CuInSiO4 (I212121)

The starting structure is that of Mg2SiO4 (I-42d), with Mg replaced by equal parts of Cu and In in one ordered arrangement.

Method
VASP relaxed the cell in r2SCAN, with PBE PAW potentials (O, Si, Cu, In_d), a 520 eV cutoff, Gaussian smearing of 0.1 eV. A copy was also relaxed with PBEsol (Quantum ESPRESSO) and the machine-learned potential MACE-MPA-0.

Computing times, on virtual CPUs of a shared Intel Xeon server
Method | k-points | One run
r2SCAN (VASP) | 6×6×6 | not given
PBEsol (Quantum ESPRESSO) | 6×6×6 | 4.5 min on 8 CPUs
LAK (VASP) | 6×6×6 | not given
MACE-MPA-0 | n/a | under 1 s on 1 CPU
One run is the wall time to compute the 14-atom cell from scratch, at fixed geometry with those k-points, plus any analysis of its bands, orbitals and charges, which differs between methods.

A machine-learned potential finds that this structure, once disturbed, distorts and gains at least 33 meV per atom. The density of states is a broadened average over interpolated bands, and can be 20% or more from the value at the Fermi level itself.

Properties
Method | Formation energy (eV/atom) | Volume per atom (Å³) | Density of states within 0.4 eV of E_F (states/eV per atom)
r2SCAN | −1.902 | 12.26 | 0.47
PBEsol | −1.733 | 12.22 | 0.53
MACE-MPA-0 | −1.832 | 12.92 | n/a

It has no band gap in r2SCAN, and the states at the Fermi level are mainly Cu d. Local-orbital LDA in the program SIESTA disagrees on the volume per atom, giving 11.16 Å³.

Stability
At 0 K, MACE-MPA-0 finds it unstable, with imaginary vibration at the zone centre (down to 73i cm⁻¹).

Structure
data_CuInSiO4
_symmetry_space_group_name_H-M 'I212121'
_symmetry_Int_Tables_number 24
_cell_length_a 6.555
_cell_length_b 6.777
_cell_length_c 7.724
_cell_angle_alpha 90
_cell_angle_beta 90
_cell_angle_gamma 90
loop_
_atom_site_label
_atom_site_fract_x
_atom_site_fract_y
_atom_site_fract_z
O1 0.0433 0.5277 0.0093
O2 0.2427 0.2633 0.1804
Si1 0.25 0.3922 0
Cu1 0 0.25 0.6655
In1 0.0974 0 0.25